Relaxed structures from a DFT study of Be on Si's site in SiO2 (P3221)

They can include metastable forms and reference structures, such as a clean host or a free molecule. Learned potentials proposed many of the starting structures, and made any amorphous part.

A periodic cell (BeO108Si53, charge +2, atomic moments summing to 1.7 μB), relaxed in r2SCAN:
162
Lattice="7.3794 -4.2605 -10.8317 0 8.521 -10.8317 7.3794 4.2605 10.8317" pbc="T T T"
O 8.355 3.97 -18.888
O 5.681 3.609 -16.927
Si 6.229 2.207 -16.344
O 7.63 2.464 -15.607
O 7.685 6.411 -14.906
Si 8.65 2.022 -14.442
Si 6.151 6.315 -14.38
Si 11.102 6.376 -14.273
O 8.165 0.618 -13.806
O 5.877 4.834 -13.838
O 10.432 5.006 -13.787
O 8.644 3.14 -13.267
O 6.107 7.462 -13.21
O 11.298 7.344 -12.994
Si 4.845 4.212 -12.749
Si 7.23 0.005 -12.64
Si 9.571 4.281 -12.621
O 3.914 5.443 -12.274
O 6.274 1.144 -12.002
O 8.619 5.376 -11.907
O 8.183 7.927 -11.586
O 8.172 -0.606 -11.479
O 5.648 3.638 -11.477
O 10.581 3.666 -11.516
O 3.044 7.777 -11.47
O 13.272 7.942 -11.444
Si 3.713 6.404 -10.992
Si 11.11 2.281 -10.882
Si 13.531 6.458 -10.904
Si 8.655 -2.007 -10.835
Si 6.199 2.259 -10.837
Si 8.623 6.558 -10.815
O 7.652 2.515 -10.198
O 5.087 6.706 -10.222
O 10.079 6.79 -10.186
O 2.741 5.541 -9.997
O 7.632 -2.436 -9.666
O 10.107 1.733 -9.741
O 5.197 1.779 -9.658
O 12.543 6.044 -9.717
O 7.586 6.22 -9.628
Si 8.668 1.984 -9.063
Si 3.775 2.018 -8.957
Si 6.096 6.304 -9.033
Si 11.095 6.272 -9.042
Si 6.224 -2.199 -8.938
O 3.557 9.033 -8.482
O 8.135 0.61 -8.399
O 10.601 4.868 -8.429
O 8.033 9.197 -8.364
O 13.017 9.181 -8.393
O 5.668 4.918 -8.348
O 8.753 3.085 -7.884
O 11.174 7.379 -7.877
O 6.046 7.478 -7.888
O 3.818 3.156 -7.812
O 6.412 -1.205 -7.665
O 1.185 7.212 -7.41
Si 9.674 4.246 -7.264
Si 7.232 0.087 -7.175
Si 4.737 4.321 -7.161
Be 4.044 8.521 -7.223
Si 7.109 8.527 -7.226
Si 12.114 8.519 -7.23
O 13.769 5.43 -6.754
O 11.204 1.119 -6.639
O 6.224 1.218 -6.617
O 8.723 5.387 -6.636
O 6.065 9.586 -6.554
O 11.174 9.643 -6.559
O 3.861 5.476 -6.482
O 0.768 3.644 -6.051
O 10.611 3.636 -6.092
O 8.034 7.846 -6.096
O 3.221 -0.622 -6.029
O 5.679 3.697 -6.006
O 3.541 8.028 -5.961
O 8.215 -0.252 -5.912
Si 11.16 2.249 -5.488
Si 8.667 6.494 -5.466
Si 3.714 -2.02 -5.405
Si 1.292 2.272 -5.379
Si 6.141 2.29 -5.408
Si 3.834 6.614 -5.308
O 10.136 6.76 -4.856
O 12.581 2.489 -4.784
O 7.589 10.846 -4.807
O 5.162 -1.785 -4.732
O 2.734 2.516 -4.705
O 7.603 2.512 -4.734
O 5.292 6.761 -4.596
Si 8.599 -0.879 -4.513
O 10.126 -1.289 -4.437
O 12.563 5.863 -4.427
O 10.111 1.74 -4.335
O 10.078 10.253 -4.256
O 5.176 1.72 -4.249
O 7.757 5.948 -4.247
O 2.757 6.139 -4.203
O 5.095 10.336 -4.214
Si 8.692 2.046 -3.678
Si 11.152 6.193 -3.729
Si 3.733 1.975 -3.557
Si 13.58 2.009 -3.604
Si 8.624 10.491 -3.624
Si 6.326 6.151 -3.544
O 8.2 0.395 -3.255
O 13.031 0.629 -2.966
O 5.763 4.753 -3
O 10.574 4.847 -3.025
O 3.207 0.591 -2.916
O 8.178 9.118 -2.863
O 11.318 7.325 -2.583
O 8.623 11.666 -2.526
O 8.784 3.025 -2.408
O 3.861 3.068 -2.372
O 13.651 3.125 -2.439
O 6.527 7.152 -2.253
Si 2.193 -0.019 -1.811
Si 7.186 0.001 -1.848
Si 4.783 4.263 -1.812
Si 9.692 4.26 -1.811
Si 7.184 8.516 -1.77
Si 12.235 0.051 -1.691
O 6.524 1.363 -1.365
O 1.268 1.128 -1.171
O 3.865 5.455 -1.241
O 8.782 5.492 -1.212
O 6.099 9.569 -1.24
O 11.338 1.2 -1.016
O 10.574 3.676 -0.596
O 5.776 3.773 -0.634
O 8.199 8.118 -0.366
Si 6.332 2.375 -0.081
Si 11.159 2.34 0.12
Si 8.689 6.469 0.058
O 7.686 10.614 0.448
O 2.761 2.396 0.591
O 7.767 2.571 0.614
O 5.172 6.796 0.644
O 10.106 6.78 0.718
O 12.565 2.696 0.819
Si 8.593 9.384 0.9
O 5.297 1.783 0.979
O 7.601 6.001 1.115
O 10.143 1.771 1.246
Si 3.84 1.924 1.695
Si 8.668 2.031 1.843
Si 6.142 6.22 1.797
O 8.189 8.746 2.287
O 5.682 4.807 2.386
O 10.608 4.893 2.482
O 3.855 3.055 2.875
O 8.714 3.14 3.012
O 6.22 7.277 3.019
Si 4.738 4.206 3.551
Si 9.67 4.272 3.647
Si 7.223 8.417 3.567
O 8.748 5.425 4.28
O 5.66 3.614 4.747
Si 6.101 2.23 5.428
O 7.656 6.013 6.593

A periodic cell (BeO108Si53, charge +1, atomic moments summing to 2.6 μB), relaxed in r2SCAN:
162
Lattice="7.3794 -4.2605 -10.8317 0 8.521 -10.8317 7.3794 4.2605 10.8317" pbc="T T T"
O 8.744 5.409 -17.39
O 5.685 3.665 -16.877
Si 6.21 2.277 -16.247
O 7.665 2.524 -15.597
O 7.692 6.02 -15.107
Si 6.213 6.247 -14.457
Si 8.655 2.008 -14.433
Si 11.166 6.261 -14.425
O 8.15 0.615 -13.806
O 5.711 4.857 -13.825
O 10.615 4.873 -13.82
O 8.75 3.119 -13.269
O 6.311 7.359 -13.293
O 11.225 7.363 -13.25
Si 4.77 4.252 -12.652
Si 7.212 0.002 -12.638
Si 9.687 4.267 -12.635
O 6.284 1.157 -12.009
O 3.848 5.424 -12.031
O 8.756 5.421 -12.005
O 8.147 -0.613 -11.468
O 5.697 3.652 -11.473
O 10.628 3.659 -11.472
O 3.233 7.912 -11.456
O 8.158 7.912 -11.465
O 13.087 7.926 -11.451
Si 3.787 6.523 -10.853
Si 8.653 -2.006 -10.843
Si 6.228 2.268 -10.836
Si 8.692 6.53 -10.829
Si 13.593 6.537 -10.818
O 7.692 2.507 -10.205
O 5.237 6.766 -10.198
O 10.155 6.762 -10.193
O 7.663 -2.524 -9.681
O 5.237 1.75 -9.669
O 10.155 1.77 -9.666
O 2.787 5.988 -9.69
O 7.696 6.024 -9.659
O 12.611 6.029 -9.647
Si 1.335 6.21 -9.052
Si 6.21 -2.275 -9.027
Si 3.769 1.977 -9.042
Si 8.689 2.005 -9.036
Si 6.233 6.256 -9.027
Si 11.139 6.254 -9.016
O 8.157 0.612 -8.414
O 5.697 4.869 -8.402
O 10.613 4.867 -8.387
O 8.148 9.126 -8.392
O 13.067 9.12 -8.393
O 3.14 9.244 -8.288
O 6.307 -1.169 -7.85
O 3.838 3.09 -7.87
O 8.746 3.108 -7.856
O 1.376 7.374 -7.887
O 6.277 7.368 -7.854
O 11.196 7.363 -7.842
Si 7.229 0.003 -7.245
Si 4.784 4.225 -7.24
Si 9.673 4.263 -7.217
Be 2.233 8.521 -7.216
Si 7.213 8.522 -7.221
Si 12.125 8.523 -7.22
O 6.298 1.132 -6.579
O 11.217 1.176 -6.576
O 3.831 5.357 -6.578
O 8.732 5.414 -6.59
O 13.686 5.435 -6.595
O 6.278 9.678 -6.591
O 11.194 9.682 -6.601
O 3.23 -0.604 -6.055
O 8.205 -0.592 -6.086
O 5.717 3.631 -6.066
O 3.151 7.81 -6.145
O 0.775 3.653 -6.028
O 10.606 3.665 -6.039
O 8.143 7.915 -6.048
Si 3.759 -1.991 -5.427
Si 8.712 -1.945 -5.393
Si 1.309 2.259 -5.408
Si 6.237 2.251 -5.413
Si 11.147 2.287 -5.401
Si 3.757 6.474 -5.425
Si 8.671 6.528 -5.419
O 5.23 -1.765 -4.797
O 10.166 -1.729 -4.759
O 2.774 2.494 -4.778
O 7.698 2.491 -4.78
O 12.614 2.513 -4.774
O 5.199 6.765 -4.777
O 10.132 6.76 -4.779
O 2.737 6.034 -4.259
O 7.667 6.027 -4.254
O 12.592 6.012 -4.261
O 10.155 10.281 -4.25
O 5.234 1.754 -4.248
O 10.156 1.767 -4.235
O 5.237 10.279 -4.247
Si 3.772 1.99 -3.611
Si 8.69 1.997 -3.604
Si 13.607 1.996 -3.607
Si 6.214 6.267 -3.607
Si 11.132 6.251 -3.616
Si 8.692 10.514 -3.615
O 3.249 0.604 -2.972
O 8.162 0.608 -2.974
O 13.078 0.612 -2.97
O 5.689 4.881 -2.972
O 10.608 4.868 -2.977
O 8.159 9.132 -2.978
O 3.827 3.11 -2.444
O 8.737 3.11 -2.435
O 13.663 3.108 -2.435
O 6.278 7.391 -2.446
O 11.206 7.37 -2.45
O 8.755 11.625 -2.44
Si 2.307 -0.003 -1.81
Si 7.228 -0.004 -1.805
Si 12.148 0.011 -1.793
Si 4.757 4.261 -1.804
Si 9.674 4.262 -1.806
Si 7.228 8.527 -1.807
O 1.371 1.147 -1.178
O 6.277 1.132 -1.167
O 11.206 1.155 -1.164
O 3.829 5.415 -1.168
O 8.738 5.416 -1.178
O 6.31 9.686 -1.152
O 5.68 3.637 -0.631
O 10.605 3.654 -0.633
O 8.161 7.917 -0.636
Si 6.208 2.251 -0.001
Si 11.131 2.271 0.005
Si 3.773 6.534 -0.001
Si 8.692 6.528 -0.008
O 2.734 2.49 0.648
O 7.661 2.49 0.647
O 5.236 6.77 0.635
O 10.158 6.757 0.622
O 12.59 2.509 0.651
O 7.693 11.024 0.663
O 5.193 1.746 1.167
O 10.13 1.761 1.166
O 7.7 6.034 1.169
Si 8.671 1.993 1.809
Si 3.753 2.05 1.814
Si 6.239 6.275 1.8
O 10.609 4.86 2.428
O 5.722 4.896 2.457
O 8.208 9.119 2.477
O 8.732 3.111 2.976
O 3.834 3.173 2.961
O 6.3 7.397 2.964
Si 4.786 4.301 3.628
Si 9.673 4.261 3.605
Si 7.23 8.524 3.634
O 8.745 5.418 4.242
O 5.696 3.654 4.79
Si 6.233 2.267 5.415
O 7.696 2.499 6.048
O 7.69 6.016 6.591

A periodic cell (BeO108Si53, charge +3, atomic moments summing to 0.8 μB), relaxed in r2SCAN:
162
Lattice="7.3794 -4.2605 -10.8317 0 8.521 -10.8317 7.3794 4.2605 10.8317" pbc="T T T"
O 5.693 3.627 -16.9
Si 6.239 2.215 -16.34
O 7.647 2.479 -15.612
O 7.702 6.415 -14.914
Si 8.656 2.047 -14.431
Si 6.17 6.315 -14.378
Si 11.096 6.383 -14.253
O 8.214 0.629 -13.801
O 5.911 4.832 -13.835
O 10.417 5.019 -13.763
O 8.638 3.157 -13.254
O 6.126 7.46 -13.205
O 11.316 7.359 -12.991
Si 4.879 4.204 -12.753
Si 7.273 0.005 -12.638
Si 9.563 4.292 -12.591
O 3.943 5.437 -12.287
O 6.32 1.143 -12.001
O 8.611 5.377 -11.86
O 8.203 7.94 -11.581
O 8.211 -0.623 -11.474
O 5.673 3.638 -11.471
O 10.58 3.665 -11.502
O 3.032 7.768 -11.503
O 13.289 7.949 -11.442
Si 3.718 6.404 -11.02
Si 11.12 2.28 -10.875
Si 8.651 -2.042 -10.847
Si 6.232 2.258 -10.838
Si 8.633 6.58 -10.792
O 7.683 2.522 -10.194
O 5.076 6.742 -10.224
O 10.088 6.8 -10.163
O 2.758 5.551 -10.009
O 7.643 -2.475 -9.664
O 10.131 1.72 -9.726
O 5.229 1.771 -9.664
O 12.558 6.05 -9.713
O 7.584 6.294 -9.591
Si 8.688 1.98 -9.056
Si 3.802 2.006 -8.973
Si 6.08 6.327 -9.044
Si 11.113 6.273 -9.03
Si 6.238 -2.21 -8.929
O 8.141 0.607 -8.403
O 10.619 4.867 -8.422
O 3.737 9.033 -8.39
O 8.046 9.224 -8.353
O 13.072 9.156 -8.376
O 5.67 4.956 -8.335
O 8.776 3.076 -7.873
O 11.195 7.376 -7.86
O 6.008 7.531 -7.879
O 1.637 8.651 -7.86
O 3.845 3.146 -7.829
O 6.443 -1.22 -7.658
Si 9.696 4.238 -7.258
Si 7.247 0.084 -7.172
Si 4.753 4.301 -7.166
Be 4.575 8.527 -7.22
Si 7.168 8.522 -7.222
Si 12.133 8.521 -7.222
O 1.657 7.908 -6.934
O 13.825 5.483 -6.779
O 11.228 1.125 -6.618
O 6.234 1.208 -6.609
O 8.737 5.379 -6.635
O 6.004 9.508 -6.559
O 11.195 9.666 -6.583
O 3.855 5.439 -6.47
O 10.632 3.643 -6.079
O 8.053 7.827 -6.093
O 3.703 8.011 -6.075
O 3.235 -0.61 -6.02
O 0.773 3.66 -6.044
O 5.705 3.694 -6.016
O 8.239 -0.248 -5.915
Si 11.181 2.26 -5.469
Si 8.694 6.47 -5.455
Si 3.731 -2.015 -5.411
Si 1.313 2.286 -5.385
Si 6.164 2.286 -5.404
Si 3.874 6.583 -5.321
O 7.581 10.756 -4.853
O 12.608 2.495 -4.778
O 10.155 6.751 -4.846
O 5.173 -1.79 -4.725
O 2.757 2.539 -4.716
O 7.625 2.514 -4.732
O 5.319 6.77 -4.611
Si 8.611 -0.867 -4.51
O 10.139 -1.289 -4.437
O 12.581 5.842 -4.438
O 10.135 1.744 -4.319
O 10.082 10.238 -4.281
O 5.192 1.734 -4.241
O 7.769 5.941 -4.24
O 2.76 6.229 -4.227
O 5.077 10.302 -4.212
Si 8.712 2.052 -3.671
Si 11.177 6.18 -3.724
Si 8.629 10.464 -3.651
Si 3.743 1.982 -3.563
Si 13.611 2.01 -3.603
Si 6.345 6.154 -3.533
O 8.216 0.399 -3.254
O 13.06 0.627 -2.969
O 5.747 4.764 -3.008
O 10.594 4.837 -3.02
O 3.202 0.596 -2.937
O 8.194 9.103 -2.865
O 11.357 7.313 -2.584
O 8.612 11.665 -2.581
O 8.794 3.027 -2.397
O 3.861 3.065 -2.366
O 13.697 3.127 -2.442
O 6.534 7.154 -2.246
Si 2.182 -0.029 -1.849
Si 7.204 0.001 -1.849
Si 4.779 4.265 -1.811
Si 9.707 4.262 -1.805
Si 7.199 8.518 -1.764
Si 12.26 0.063 -1.69
O 6.538 1.363 -1.365
O 1.254 1.108 -1.192
O 3.863 5.456 -1.239
O 8.792 5.497 -1.216
O 6.122 9.579 -1.235
O 11.366 1.219 -1.025
O 10.588 3.686 -0.584
O 5.775 3.771 -0.635
O 8.214 8.124 -0.36
Si 6.354 2.381 -0.092
Si 6.167 10.727 -0.064
Si 11.179 2.346 0.118
Si 8.71 6.47 0.058
O 7.702 10.629 0.466
O 2.755 2.291 0.614
O 7.778 2.585 0.618
O 5.188 6.792 0.637
O 10.133 6.776 0.707
O 12.579 2.69 0.837
Si 8.61 9.388 0.894
O 5.321 1.788 0.987
O 7.623 6.011 1.12
O 10.158 1.769 1.238
Si 3.876 1.948 1.703
Si 8.694 2.056 1.839
Si 6.163 6.238 1.796
O 8.238 8.779 2.303
O 5.709 4.827 2.405
O 10.638 4.884 2.475
O 3.849 3.092 2.851
O 8.736 3.151 3.016
O 6.239 7.314 3.002
Si 4.75 4.225 3.552
Si 9.697 4.285 3.647
Si 7.249 8.441 3.563
O 8.777 5.447 4.266
O 5.66 3.563 4.723
Si 6.076 2.196 5.434
O 7.683 6.011 6.584

A periodic cell (BeO48Si23, charge +3, net moment 1 μB), relaxed in HSE06:
72
Lattice="-4.9196 -8.521 0 -9.8392 0 0 0 0 -10.8317" pbc="T T T"
Si -3.755 -6.325 -10.83
Si -8.489 -6.188 -10.822
Si -1.274 -2.002 -10.802
O -9.562 -2.053 -10.321
O -4.69 -1.793 -10.229
O -12.192 -6.095 -10.098
O -7.07 -2.875 -10.122
O -7.141 -5.847 -10.033
Si -8.595 -3.276 -9.957
O -9.649 -6.61 -9.849
O -4.785 -6.872 -9.721
O -2.224 -2.29 -9.531
Si -11.049 -6.498 -9.051
Si -3.745 -2.21 -9.011
Si -6.12 -6.48 -8.938
O -8.922 -3.866 -8.525
O -11.155 -7.924 -8.324
O -6.79 -7.82 -8.329
O -4.156 -3.579 -8.305
O -10.994 -5.327 -7.94
O -3.901 -0.99 -7.878
O -13.206 -8.406 -7.844
O -5.819 -5.492 -7.709
Si -9.953 -4.278 -7.328
Be -10.284 -8.511 -7.22
Si -7.686 -8.514 -7.216
Si -5.021 -4.231 -7.11
O -8.262 -0.605 -6.954
O -10.741 -3.012 -6.724
O -8.827 -7.523 -6.554
O -6.063 -3.18 -6.498
O -9.084 -4.932 -6.136
O -1.868 -0.684 -6.103
O -6.259 -0.591 -6.13
O -3.99 -4.63 -5.91
Si -1.199 -2.023 -5.493
Si -8.67 -6.297 -5.425
Si -6.122 -2.012 -5.386
O -7.149 -6.217 -4.909
O -9.696 -1.636 -4.721
O -4.723 -1.87 -4.593
Si -3.673 -5.229 -4.479
O -2.219 -2.65 -4.394
O -11.989 -5.619 -4.294
O -7.264 -2.42 -4.34
O -9.613 -6.713 -4.206
O -4.645 -6.446 -4.116
Si -6.196 -6.499 -3.638
Si -3.571 -2.309 -3.613
Si -8.667 -2.182 -3.611
Si -10.961 -6.48 -3.381
O -4.038 -3.978 -3.221
O -11.573 -7.89 -2.955
O -6.568 -7.916 -2.99
O -9.212 -3.558 -2.92
O -6.266 -5.302 -2.524
O -3.411 -1.255 -2.408
O -8.538 -1.136 -2.408
O -10.638 -5.596 -2.05
Si -5.136 -4.343 -1.907
Si -12.515 -8.514 -1.801
Si -7.478 -8.51 -1.802
Si -10.049 -4.157 -1.7
O -5.729 -2.909 -1.545
O -13.466 -7.374 -1.199
O -8.327 -7.243 -1.194
O -11.178 -3.195 -1.088
O -4.297 -4.95 -0.692
O -6.66 -0.614 -0.639
O -1.649 -0.583 -0.613
O -8.948 -4.515 -0.387
Si -6.043 -2.022 -0.214

A periodic cell (BeO48Si23, charge +2, net moment 2 μB), relaxed in HSE06:
72
Lattice="-4.9196 -8.521 0 -9.8392 0 0 0 0 -10.8317" pbc="T T T"
Si -3.715 -6.293 -10.812
Si -8.473 -6.171 -10.808
Si -1.25 -2.003 -10.803
O -9.53 -2.056 -10.357
O -4.644 -1.816 -10.221
O -12.166 -6.004 -10.089
O -7.042 -2.868 -10.108
O -7.136 -5.82 -10.01
O -9.655 -6.591 -9.879
Si -8.569 -3.266 -9.945
O -4.786 -6.814 -9.741
O -2.184 -2.325 -9.537
Si -11.047 -6.513 -9.046
Si -3.698 -2.221 -8.99
Si -6.107 -6.469 -8.92
O -8.934 -3.871 -8.535
O -11.231 -7.935 -8.411
O -6.798 -7.807 -8.346
O -4.121 -3.603 -8.306
O -8.913 -0.189 -7.994
O -10.944 -5.371 -7.898
O -3.835 -1.026 -7.873
O -5.816 -5.473 -7.69
Si -9.937 -4.284 -7.307
O -8.737 -1.156 -7.322
Be -10.65 -8.509 -7.208
Si -7.692 -8.5 -7.215
Si -5.005 -4.213 -7.1
O -10.772 -3.051 -6.696
O -8.74 -7.456 -6.535
O -6.015 -3.132 -6.5
O -9.027 -4.881 -6.114
O -1.848 -0.67 -6.108
O -6.32 -0.55 -6.004
O -3.982 -4.627 -5.891
Si -1.181 -2.005 -5.501
Si -8.605 -6.26 -5.423
Si -6.129 -1.972 -5.367
O -7.093 -6.155 -4.874
O -9.695 -1.637 -4.694
Si -3.637 -5.22 -4.471
O -4.736 -1.884 -4.539
O -2.208 -2.626 -4.393
O -11.948 -5.604 -4.295
O -7.248 -2.476 -4.323
O -9.553 -6.664 -4.193
O -4.597 -6.434 -4.069
Si -6.155 -6.483 -3.613
Si -3.554 -2.296 -3.606
Si -8.64 -2.171 -3.611
Si -10.912 -6.462 -3.385
O -3.995 -3.978 -3.206
O -6.535 -7.904 -2.977
O -11.52 -7.868 -2.939
O -9.186 -3.536 -2.897
O -6.226 -5.298 -2.488
O -3.38 -1.241 -2.397
O -8.494 -1.105 -2.42
O -10.608 -5.586 -2.045
Si -5.096 -4.324 -1.898
Si -12.468 -8.497 -1.793
Si -7.448 -8.497 -1.791
Si -10.022 -4.148 -1.69
O -5.702 -2.897 -1.534
O -13.408 -7.36 -1.17
O -8.286 -7.225 -1.183
O -11.164 -3.188 -1.097
O -4.247 -4.924 -0.694
O -6.613 -0.614 -0.641
O -1.624 -0.579 -0.604
O -8.918 -4.495 -0.385
Si -6.005 -2.019 -0.194

A periodic cell (BeO48Si23, charge +1, net moment 3 μB), relaxed in HSE06:
72
Lattice="-4.9196 -8.521 0 -9.8392 0 0 0 0 -10.8317" pbc="T T T"
Si -8.589 -6.287 -10.806
Si -3.634 -6.265 -10.828
O -9.527 -1.78 -10.215
O -4.6 -1.734 -10.202
O -12.041 -6.033 -10.143
O -7.145 -6.023 -10.146
O -9.602 -6.811 -9.663
O -4.669 -6.786 -9.708
O -7.045 -2.501 -9.702
O -2.144 -2.476 -9.666
Si -8.512 -2.329 -9.115
Si -11.039 -6.531 -8.982
Si -6.104 -6.537 -9.033
Si -3.608 -2.244 -9.039
O -6.6 -7.919 -8.375
O -4.139 -3.637 -8.43
O -8.977 -3.624 -8.313
O -11.616 -7.841 -8.247
O -10.906 -5.356 -7.878
O -5.985 -5.425 -7.863
O -8.528 -1.153 -7.899
O -3.558 -1.153 -7.849
Si -5.042 -4.276 -7.27
Si -9.978 -4.253 -7.191
Be -7.548 -0.023 -7.219
Si -2.623 -0.002 -7.218
O -13.409 -7.397 -6.568
O -8.477 -7.376 -6.583
O -10.898 -3.086 -6.586
O -5.978 -3.135 -6.594
O -4.077 -4.858 -6.106
O -9.061 -4.876 -6.027
O -6.618 -0.656 -6.048
O -1.69 -0.608 -6.047
Si -8.534 -6.269 -5.414
Si -3.593 -6.2 -5.387
Si -6.021 -2.087 -5.391
Si -1.156 -1.984 -5.414
O -11.972 -6.013 -4.779
O -7.074 -6.019 -4.783
O -4.595 -1.784 -4.761
O -9.54 -1.734 -4.768
O -9.527 -6.781 -4.252
O -4.623 -6.77 -4.302
O -2.138 -2.512 -4.252
O -7.112 -2.446 -4.287
Si -10.974 -6.525 -3.604
Si -6.082 -6.52 -3.619
Si -3.578 -2.271 -3.589
Si -8.567 -2.243 -3.589
O -11.525 -7.907 -2.994
O -6.595 -7.892 -2.966
O -4.105 -3.659 -2.977
O -9.041 -3.636 -2.948
O -10.913 -5.405 -2.453
O -5.974 -5.395 -2.475
O -8.465 -1.131 -2.437
O -3.527 -1.145 -2.444
Si -12.445 -8.504 -1.808
Si -7.528 -8.507 -1.801
Si -9.99 -4.264 -1.794
Si -5.046 -4.26 -1.81
O -13.375 -7.358 -1.179
O -8.478 -7.381 -1.156
O -10.931 -3.112 -1.173
O -5.975 -3.095 -1.199
O -9.095 -4.889 -0.607
O -4.139 -4.874 -0.633
O -6.589 -0.602 -0.649
O -1.663 -0.603 -0.647
Si -6.039 -1.981 -0.037
Si -1.17 -1.993 -0.019

A periodic cell (BeO48Si23, net moment 2 μB), relaxed in HSE06:
72
Lattice="-4.9196 -8.521 0 -9.8392 0 0 0 0 -10.8317" pbc="T T T"
Si -8.572 -6.298 -10.792
Si -10.971 -1.991 -10.796
O -12.023 -5.956 -10.211
O -4.599 -1.754 -10.197
O -7.127 -6.041 -10.135
O -9.525 -1.745 -10.107
O -9.611 -6.79 -9.654
O -4.644 -6.772 -9.734
O -7.046 -2.501 -9.673
O -2.148 -2.481 -9.649
Si -6.068 -6.547 -9.03
Si -11.055 -6.441 -9.014
Si -8.483 -2.289 -8.998
Si -3.61 -2.251 -9.021
O -6.58 -7.929 -8.385
O -8.967 -3.678 -8.361
O -4.142 -3.635 -8.399
O -11.67 -7.724 -8.266
O -5.948 -5.45 -7.857
O -10.945 -5.284 -7.905
O -3.544 -1.144 -7.852
O -8.442 -1.188 -7.779
Be -12.5 -8.516 -7.221
Si -5.038 -4.286 -7.23
Si -9.962 -4.229 -7.214
Si -2.605 0.001 -7.22
O -13.369 -7.316 -6.681
O -8.467 -7.377 -6.591
O -6.018 -3.215 -6.558
O -10.87 -3.062 -6.587
O -4.062 -4.835 -6.067
O -6.779 -0.795 -6.15
O -9.076 -4.891 -6.043
O -1.664 -0.586 -6.049
Si -13.412 -6.234 -5.452
Si -8.537 -6.271 -5.42
Si -6.138 -2.081 -5.427
Si -1.145 -1.969 -5.41
O -11.974 -6.031 -4.772
O -7.077 -6.036 -4.791
O -4.694 -1.733 -4.783
O -9.553 -1.756 -4.716
O -4.616 -6.787 -4.348
O -2.201 -2.47 -4.3
O -9.525 -6.768 -4.245
O -7.098 -2.59 -4.231
Si -6.054 -6.529 -3.65
Si -10.979 -6.525 -3.602
Si -8.538 -2.284 -3.582
Si -3.649 -2.219 -3.647
O -11.492 -7.912 -2.971
O -6.569 -7.89 -2.96
O -4.135 -3.606 -2.992
O -9.067 -3.653 -2.928
O -5.964 -5.397 -2.508
O -3.538 -1.111 -2.478
O -10.93 -5.406 -2.44
O -8.43 -1.156 -2.434
Si -7.507 -8.519 -1.805
Si -9.994 -4.278 -1.772
Si -5.064 -4.244 -1.842
Si -7.504 -0.003 -1.805
O -13.358 -7.374 -1.183
O -6 -3.113 -1.177
O -8.453 -7.404 -1.13
O -10.895 -3.121 -1.111
O -4.145 -4.873 -0.681
O -1.647 -0.629 -0.651
O -9.076 -4.916 -0.613
O -6.577 -0.613 -0.635
Si -3.623 -6.248 -0.031
Si -6.052 -1.999 -0.011

A periodic cell (BeO48Si23, charge -2), relaxed in HSE06:
72
Lattice="-4.9196 -8.521 0 -9.8392 0 0 0 0 -10.8317" pbc="T T T"
Si -13.422 -6.258 -10.818
Si -8.553 -6.284 -10.788
Si -10.963 -2.02 -10.82
Si -6.105 -2.013 -10.788
O -11.98 -6.012 -10.175
O -9.532 -1.769 -10.167
O -4.634 -1.777 -10.171
O -7.104 -6.008 -10.143
O -9.56 -6.784 -9.659
O -4.647 -6.713 -9.707
O -7.118 -2.52 -9.668
O -2.176 -2.509 -9.698
Si -11.048 -6.653 -8.975
Si -6.063 -6.484 -8.998
Si -3.615 -2.261 -9.021
Si -8.546 -2.219 -8.925
O -11.572 -8.01 -8.439
O -6.577 -7.873 -8.373
O -9.091 -3.69 -8.444
O -4.118 -3.63 -8.351
O -10.921 -5.465 -7.856
O -6 -5.356 -7.854
O -3.5 -1.13 -7.884
O -8.517 -1.209 -7.749
Si -9.992 -4.305 -7.268
Si -5.073 -4.215 -7.175
Be -7.597 0 -7.223
Si -2.574 0.001 -7.222
O -13.438 -7.31 -6.696
O -8.419 -7.388 -6.561
O -10.921 -3.163 -6.591
O -6.002 -3.055 -6.588
O -9.039 -4.889 -6.089
O -1.659 -0.647 -6.069
O -4.175 -4.832 -5.996
O -6.656 -0.511 -5.999
Si -13.467 -6.303 -5.519
Si -6.129 -1.869 -5.466
Si -8.535 -6.259 -5.421
Si -10.982 -2.037 -5.445
O -12.038 -6.005 -4.776
O -4.641 -1.74 -4.784
O -7.095 -6.014 -4.744
O -9.565 -1.81 -4.738
O -4.613 -6.755 -4.276
O -9.553 -6.745 -4.273
O -7.06 -2.513 -4.267
O -2.183 -2.513 -4.3
Si -11.023 -6.508 -3.655
Si -3.631 -2.236 -3.655
Si -6.043 -6.501 -3.623
Si -8.502 -2.263 -3.626
O -11.494 -7.871 -2.937
O -6.566 -7.866 -2.94
O -9.004 -3.636 -2.934
O -4.128 -3.591 -2.942
O -10.913 -5.377 -2.497
O -5.975 -5.379 -2.462
O -8.448 -1.124 -2.477
O -3.513 -1.109 -2.496
Si -7.501 -8.52 -1.805
Si -9.967 -4.274 -1.812
Si -5.046 -4.245 -1.799
Si -7.513 0.001 -1.806
O -10.897 -3.139 -1.152
O -13.367 -7.393 -1.138
O -8.433 -7.407 -1.118
O -5.994 -3.142 -1.118
O -9.054 -4.928 -0.664
O -4.087 -4.885 -0.673
O -6.581 -0.651 -0.67
O -1.651 -0.654 -0.666
